Relaxed structures: Cs2MgCdP2

In Cs2MgCdP2, one Cd atom in 8 was replaced by Ag, In or Sb. All runs used one cell of 48 atoms, in which the atoms and the lattice relaxed.

Cs2MgCdP2 (P-4m2), relaxed in SOGGA (VASP):
{"group": "P-4m2", "cell": {"a": 4.447, "c": 8.473}, "sites": [["Cd", "1b", 0.5, 0.5, 0], ["Cs", "2g", 0, 0.5, 0.6476], ["Mg", "1a", 0, 0, 0], ["P", "2g", 0, 0.5, 0.1734]]}

Cs2MgCdP2 (P-4m2), relaxed in r2SCAN+SOC (our DFT code):
{"group": "P-4m2", "cell": {"a": 4.52, "c": 8.686}, "sites": [["Cd", "1b", 0.5, 0.5, 0], ["Cs", "2g", 0, 0.5, 0.6484], ["Mg", "1a", 0, 0, 0], ["P", "2g", 0, 0.5, 0.1674]]}

Cs2MgCdP2 (P-4m2), relaxed in LDA (CP2K):
{"group": "P-4m2", "cell": {"a": 4.448, "c": 8.341}, "sites": [["Cd", "1b", 0.5, 0.5, 0], ["Cs", "2g", 0, 0.5, 0.6449], ["Mg", "1a", 0, 0, 0], ["P", "2g", 0, 0.5, 0.1767]]}

Ag substituting for Cd in Cs2MgCdP2 (P-4m2), 1 in 8, relaxed in r2SCAN (our DFT code):
{"group": "I-42m", "cell": {"a": 12.743, "c": 17.443}, "sites": [["Ag", "2a", 0, 0, 0], ["Cd", "2b", 0, 0, 0.5], ["Cd", "4c", 0, 0.5, 0], ["Cd", "8i", 0.2495, 0.2495, 0.9983], ["Cs", "8i", 0.1229, 0.1229, 0.1743], ["Cs", "8i", 0.1259, 0.1259, 0.6759], ["Cs", "16j", 0.1248, 0.3751, 0.8243], ["Mg", "8f", 0, 0.2445, 0], ["Mg", "8g", 0, 0.2501, 0.5], ["P", "8i", 0.1244, 0.1244, 0.4163], ["P", "8i", 0.1257, 0.1257, 0.9152], ["P", "16j", 0.125, 0.3744, 0.083]]}

Ag substituting for Cd in Cs2MgCdP2 (P-4m2), 1 in 8, relaxed in PBEsol (our DFT code):
{"group": "I-42m", "cell": {"a": 12.567, "c": 17.161}, "sites": [["Ag", "2a", 0, 0, 0], ["Cd", "2b", 0, 0, 0.5], ["Cd", "4c", 0, 0.5, 0], ["Cd", "8i", 0.2493, 0.2493, 0.9982], ["Cs", "8i", 0.1232, 0.1232, 0.1745], ["Cs", "8i", 0.1259, 0.1259, 0.6758], ["Cs", "16j", 0.1246, 0.375, 0.8245], ["Mg", "8f", 0, 0.2442, 0], ["Mg", "8g", 0, 0.25, 0.5], ["P", "8i", 0.1245, 0.1245, 0.4139], ["P", "8i", 0.125, 0.125, 0.913], ["P", "16j", 0.1249, 0.3742, 0.0852]]}

Ag substituting for Cd in Cs2MgCdP2 (P-4m2), 1 in 8, relaxed in SOGGA (VASP):
{"group": "I-42m", "cell": {"a": 12.523, "c": 17.023}, "sites": [["Ag", "2a", 0, 0, 0], ["Cd", "2b", 0, 0, 0.5], ["Cd", "4c", 0, 0.5, 0], ["Cd", "8i", 0.2492, 0.2492, 0.9983], ["Cs", "8i", 0.1233, 0.1233, 0.175], ["Cs", "8i", 0.1259, 0.1259, 0.6762], ["Cs", "16j", 0.1246, 0.3749, 0.824], ["Mg", "8f", 0, 0.2444, 0], ["Mg", "8g", 0, 0.2501, 0.5], ["P", "8i", 0.1245, 0.1245, 0.4132], ["P", "8i", 0.1246, 0.1246, 0.9125], ["P", "16j", 0.1249, 0.3742, 0.0859]]}

Ag substituting for Cd in Cs2MgCdP2 (P-4m2), 1 in 8, relaxed in r2SCAN+SOC (our DFT code):
{"group": "I-42m", "cell": {"a": 12.742, "c": 17.435}, "sites": [["Ag", "2a", 0, 0, 0], ["Cd", "2b", 0, 0, 0.5], ["Cd", "4c", 0, 0.5, 0], ["Cd", "8i", 0.2495, 0.2495, 0.9984], ["Cs", "8i", 0.123, 0.123, 0.1743], ["Cs", "8i", 0.1259, 0.1259, 0.676], ["Cs", "16j", 0.1248, 0.3751, 0.8243], ["Mg", "8f", 0, 0.2447, 0], ["Mg", "8g", 0, 0.2501, 0.5], ["P", "8i", 0.1244, 0.1244, 0.4162], ["P", "8i", 0.1257, 0.1257, 0.9154], ["P", "16j", 0.125, 0.3744, 0.083]]}

Ag substituting for Cd in Cs2MgCdP2 (P-4m2), 1 in 8, relaxed in LDA (CP2K):
{"group": "I-42m", "cell": {"a": 12.521, "c": 16.754}, "sites": [["Ag", "2a", 0, 0, 0], ["Cd", "2b", 0, 0, 0.5], ["Cd", "4c", 0, 0.5, 0], ["Cd", "8i", 0.2493, 0.2493, 0.9981], ["Cs", "8i", 0.1237, 0.1237, 0.1769], ["Cs", "8i", 0.1261, 0.1261, 0.6776], ["Cs", "16j", 0.1245, 0.375, 0.8227], ["Mg", "8f", 0, 0.2435, 0], ["Mg", "8g", 0, 0.2498, 0.5], ["P", "8i", 0.1244, 0.1244, 0.4113], ["P", "8i", 0.1249, 0.1249, 0.9103], ["P", "16j", 0.1249, 0.3741, 0.0876]]}

In substituting for Cd in Cs2MgCdP2 (P-4m2), 1 in 8, relaxed in r2SCAN (our DFT code):
{"group": "I-42m", "cell": {"a": 12.841, "c": 17.264}, "sites": [["Cd", "2b", 0, 0, 0.5], ["Cd", "4c", 0, 0.5, 0], ["Cd", "8i", 0.2492, 0.2492, 0.5017], ["Cs", "8i", 0.1242, 0.1242, 0.6763], ["Cs", "8i", 0.127, 0.127, 0.178], ["Cs", "16j", 0.1246, 0.375, 0.824], ["In", "2a", 0, 0, 0], ["Mg", "8f", 0, 0.2537, 0], ["Mg", "8g", 0, 0.2499, 0.5], ["P", "8i", 0.1226, 0.1226, 0.9179], ["P", "8i", 0.1257, 0.1257, 0.4164], ["P", "16j", 0.1249, 0.3751, 0.0839]]}

In substituting for Cd in Cs2MgCdP2 (P-4m2), 1 in 8, relaxed in PBEsol (our DFT code):
{"group": "I-42m", "cell": {"a": 12.676, "c": 16.961}, "sites": [["Cd", "2b", 0, 0, 0.5], ["Cd", "4c", 0, 0.5, 0], ["Cd", "8i", 0.2493, 0.2493, 0.5017], ["Cs", "8i", 0.1242, 0.1242, 0.6761], ["Cs", "8i", 0.127, 0.127, 0.1777], ["Cs", "16j", 0.1247, 0.375, 0.824], ["In", "2a", 0, 0, 0], ["Mg", "8f", 0, 0.254, 0], ["Mg", "8g", 0, 0.2499, 0.5], ["P", "8i", 0.1231, 0.1231, 0.9155], ["P", "8i", 0.1257, 0.1257, 0.4141], ["P", "16j", 0.1247, 0.3751, 0.5865]]}

In substituting for Cd in Cs2MgCdP2 (P-4m2), 1 in 8, relaxed in SOGGA (VASP):
{"group": "I-42m", "cell": {"a": 12.63, "c": 16.834}, "sites": [["Cd", "2b", 0, 0, 0.5], ["Cd", "4c", 0, 0.5, 0], ["Cd", "8i", 0.2493, 0.2493, 0.5017], ["Cs", "8i", 0.1243, 0.1243, 0.6766], ["Cs", "8i", 0.1269, 0.1269, 0.178], ["Cs", "16j", 0.1247, 0.3749, 0.8237], ["In", "2a", 0, 0, 0], ["Mg", "8f", 0, 0.254, 0], ["Mg", "8g", 0, 0.2499, 0.5], ["P", "8i", 0.1231, 0.1231, 0.9149], ["P", "8i", 0.1257, 0.1257, 0.4134], ["P", "16j", 0.1247, 0.3751, 0.5871]]}

In substituting for Cd in Cs2MgCdP2 (P-4m2), 1 in 8, relaxed in r2SCAN+SOC (our DFT code):
{"group": "I-42m", "cell": {"a": 12.837, "c": 17.263}, "sites": [["Cd", "2b", 0, 0, 0.5], ["Cd", "4c", 0, 0.5, 0], ["Cd", "8i", 0.2492, 0.2492, 0.5017], ["Cs", "8i", 0.1242, 0.1242, 0.6763], ["Cs", "8i", 0.127, 0.127, 0.178], ["Cs", "16j", 0.1246, 0.3749, 0.824], ["In", "2a", 0, 0, 0], ["Mg", "8f", 0, 0.2537, 0], ["Mg", "8g", 0, 0.2499, 0.5], ["P", "8i", 0.1226, 0.1226, 0.9179], ["P", "8i", 0.1257, 0.1257, 0.4164], ["P", "16j", 0.1249, 0.3751, 0.5839]]}

In substituting for Cd in Cs2MgCdP2 (P-4m2), 1 in 8, relaxed in HSE06 (our DFT code):
{"group": "I-42m", "cell": {"a": 12.799, "c": 17.845}, "sites": [["Cd", "2b", 0, 0, 0.5], ["Cd", "4c", 0, 0.5, 0], ["Cd", "8i", 0.2494, 0.2494, 0.5018], ["Cs", "8i", 0.1241, 0.1241, 0.6706], ["Cs", "8i", 0.1271, 0.1271, 0.1724], ["Cs", "16j", 0.1248, 0.3751, 0.8295], ["In", "2a", 0, 0, 0], ["Mg", "8f", 0, 0.2538, 0], ["Mg", "8g", 0, 0.25, 0.5], ["P", "8i", 0.1223, 0.1223, 0.9202], ["P", "8i", 0.1258, 0.1258, 0.4187], ["P", "16j", 0.1248, 0.3751, 0.0818]]}

In substituting for Cd in Cs2MgCdP2 (P-4m2), 1 in 8, relaxed in LDA (CP2K):
{"group": "I-42m", "cell": {"a": 12.668, "c": 16.583}, "sites": [["Cd", "2b", 0, 0, 0.5], ["Cd", "4c", 0, 0.5, 0], ["Cd", "8i", 0.249, 0.249, 0.5013], ["Cs", "8i", 0.1242, 0.1242, 0.6773], ["Cs", "8i", 0.1271, 0.1271, 0.1783], ["Cs", "16j", 0.1246, 0.3747, 0.8234], ["In", "2a", 0, 0, 0], ["Mg", "8f", 0, 0.2534, 0], ["Mg", "8g", 0, 0.2496, 0.5], ["P", "8i", 0.1235, 0.1235, 0.9138], ["P", "8i", 0.1253, 0.1253, 0.412], ["P", "16j", 0.1246, 0.3749, 0.5883]]}

Sb substituting for Cd in Cs2MgCdP2 (P-4m2), 1 in 8, relaxed in r2SCAN (our DFT code):
{"group": "I-42m", "cell": {"a": 12.977, "c": 17.06}, "sites": [["Cd", "2b", 0, 0, 0.5], ["Cd", "4c", 0, 0.5, 0], ["Cd", "8i", 0.2442, 0.2442, 0.5007], ["Cs", "8i", 0.1243, 0.1243, 0.678], ["Cs", "8i", 0.1249, 0.1249, 0.1732], ["Cs", "16j", 0.1246, 0.3739, 0.323], ["Mg", "8f", 0, 0.2569, 0], ["Mg", "8g", 0, 0.2488, 0.5], ["P", "8i", 0.1227, 0.1227, 0.4153], ["P", "8i", 0.1329, 0.1329, 0.9217], ["P", "16j", 0.1233, 0.3743, 0.5847], ["Sb", "2a", 0, 0, 0]]}

Sb substituting for Cd in Cs2MgCdP2 (P-4m2), 1 in 8, relaxed in PBEsol (our DFT code):
{"group": "I-42m", "cell": {"a": 12.807, "c": 16.748}, "sites": [["Cd", "2b", 0, 0, 0.5], ["Cd", "4c", 0, 0.5, 0], ["Cd", "8i", 0.2441, 0.2441, 0.5008], ["Cs", "8i", 0.1243, 0.1243, 0.6782], ["Cs", "8i", 0.1253, 0.1253, 0.1736], ["Cs", "16j", 0.1246, 0.3741, 0.3231], ["Mg", "8f", 0, 0.2569, 0], ["Mg", "8g", 0, 0.2486, 0.5], ["P", "8i", 0.1227, 0.1227, 0.4129], ["P", "8i", 0.1327, 0.1327, 0.9192], ["P", "16j", 0.1234, 0.3742, 0.5871], ["Sb", "2a", 0, 0, 0]]}

Sb substituting for Cd in Cs2MgCdP2 (P-4m2), 1 in 8, relaxed in SOGGA (VASP):
{"group": "I-42m", "cell": {"a": 12.76, "c": 16.612}, "sites": [["Cd", "2b", 0, 0, 0.5], ["Cd", "4c", 0, 0.5, 0], ["Cd", "8i", 0.2442, 0.2442, 0.5011], ["Cs", "8i", 0.1242, 0.1242, 0.6788], ["Cs", "8i", 0.1253, 0.1253, 0.1744], ["Cs", "16j", 0.1247, 0.3743, 0.3226], ["Mg", "8f", 0, 0.2569, 0], ["Mg", "8g", 0, 0.2486, 0.5], ["P", "8i", 0.1228, 0.1228, 0.4122], ["P", "8i", 0.1323, 0.1323, 0.9185], ["P", "16j", 0.1235, 0.3741, 0.5878], ["Sb", "2a", 0, 0, 0]]}

Sb substituting for Cd in Cs2MgCdP2 (P-4m2), 1 in 8, relaxed in r2SCAN+SOC (our DFT code):
{"group": "I-42m", "cell": {"a": 12.972, "c": 17.064}, "sites": [["Cd", "2b", 0, 0, 0.5], ["Cd", "4c", 0, 0.5, 0], ["Cd", "8i", 0.2441, 0.2441, 0.5007], ["Cs", "8i", 0.1244, 0.1244, 0.6781], ["Cs", "8i", 0.1248, 0.1248, 0.1732], ["Cs", "16j", 0.1246, 0.3739, 0.323], ["Mg", "8f", 0, 0.2569, 0], ["Mg", "8g", 0, 0.2488, 0.5], ["P", "8i", 0.1227, 0.1227, 0.4153], ["P", "8i", 0.133, 0.133, 0.9216], ["P", "16j", 0.1233, 0.3743, 0.5847], ["Sb", "2a", 0, 0, 0]]}

Sb substituting for Cd in Cs2MgCdP2 (P-4m2), 1 in 8, relaxed in HSE06 (our DFT code):
{"group": "I-42m", "cell": {"a": 12.957, "c": 17.285}, "sites": [["Cd", "2b", 0, 0, 0.5], ["Cd", "4c", 0, 0.5, 0], ["Cd", "8i", 0.2442, 0.2442, 0.5008], ["Cs", "8i", 0.1241, 0.1241, 0.675], ["Cs", "8i", 0.1247, 0.1247, 0.1699], ["Cs", "16j", 0.1248, 0.3737, 0.326], ["Mg", "8f", 0, 0.2568, 0], ["Mg", "8g", 0, 0.2488, 0.5], ["P", "8i", 0.1227, 0.1227, 0.4162], ["P", "8i", 0.1325, 0.1325, 0.9228], ["P", "16j", 0.1233, 0.3743, 0.584], ["Sb", "2a", 0, 0, 0]]}

Sb substituting for Cd in Cs2MgCdP2 (P-4m2), 1 in 8, relaxed in LDA (CP2K):
{"group": "I-42m", "cell": {"a": 12.773, "c": 16.413}, "sites": [["Cd", "2b", 0, 0, 0.5], ["Cd", "4c", 0, 0.5, 0], ["Cd", "8i", 0.2443, 0.2443, 0.5008], ["Cs", "8i", 0.1242, 0.1242, 0.6792], ["Cs", "8i", 0.1258, 0.1258, 0.1754], ["Cs", "16j", 0.1246, 0.3741, 0.322], ["Mg", "8f", 0, 0.2566, 0], ["Mg", "8g", 0, 0.2495, 0.5], ["P", "8i", 0.1228, 0.1228, 0.4111], ["P", "8i", 0.1328, 0.1328, 0.9175], ["P", "16j", 0.1235, 0.3744, 0.5893], ["Sb", "2a", 0, 0, 0]]}
